Relaxed structures: YScAs2

Films of YScAs2 with (110) faces were cut to different thicknesses. Each has the bulk's composition, and bare surfaces. Indices refer to the conventional cell of the ordered crystal (P4/mmm). On the cubic axes of the simpler crystal in which Sc and Y aren't told apart, (110) is of the type {100}. The in-plane lattice was held at the bulk's, and all atoms relaxed.

The (110) surface of YScAs2 (P4/mmm), 5.6 Å film, relaxed in PBEsol (VASP):
8
Lattice="5.5939 0 0 0 5.602 0 0 0 15.8013" pbc="T T F"
As 2.797 2.801 6.358
As 0 0 6.459
Y 2.797 0 6.579
Sc 0 2.801 6.685
Sc 0 0 9.116
Y 2.797 2.801 9.222
As 0 2.801 9.342
As 2.797 0 9.443

The (110) surface of YScAs2 (P4/mmm), 8.4 Å film, relaxed in PBEsol (VASP):
12
Lattice="5.5939 0 0 0 5.602 0 0 0 18.6026" pbc="T T F"
As 2.797 2.801 6.374
As 0 0 6.523
Y 2.797 0 6.537
Sc 0 2.801 6.667
Sc 0 0 9.301
As 2.797 0 9.301
As 0 2.801 9.301
Y 2.797 2.801 9.301
Sc 0 2.801 11.936
As 0 0 12.08
Y 2.797 0 12.065
As 2.797 2.801 12.228

The (110) surface of YScAs2 (P4/mmm), 11.2 Å film, relaxed in PBEsol (VASP):
16
Lattice="5.5939 0 0 0 5.602 0 0 0 21.4039" pbc="T T F"
As 2.797 2.801 6.344
As 0 0 6.53
Y 2.797 0 6.536
Sc 0 2.801 6.706
Sc 0 0 9.29
As 2.797 0 9.315
As 0 2.801 9.349
Y 2.797 2.801 9.274
As 0 0 12.055
Y 2.797 0 12.13
Sc 0 2.801 12.114
As 2.797 2.801 12.089
Sc 0 0 14.698
As 0 2.801 14.874
Y 2.797 2.801 14.868
As 2.797 0 15.06
